Relaxed structures: Ni

Shear strain was applied to pure Ni between [110] and [001]. The strain is the decrease of the right angle between them, in hundredths of a radian. Only the atoms relaxed in the strained cells.

Ni (Fm-3m), +0.75% shear strain between [110] and [001], spin-polarized, relaxed in PBE (VASP):
{"group": "C2/m", "cell": {"a": 4.292, "b": 2.487, "c": 2.487, "beta": 124.98}, "sites": [["Ni", "2a", 0, 0, 0]]}

Ni (Fm-3m), +1.5% shear strain between [110] and [001], spin-polarized, relaxed in PBE (VASP):
{"group": "C2/m", "cell": {"a": 4.276, "b": 2.487, "c": 2.487, "beta": 124.69}, "sites": [["Ni", "2a", 0, 0, 0]]}

Ni (Fm-3m), +2.25% shear strain between [110] and [001], spin-polarized, relaxed in PBE (VASP):
{"group": "C2/m", "cell": {"a": 4.261, "b": 2.487, "c": 2.487, "beta": 124.4}, "sites": [["Ni", "2a", 0, 0, 0]]}
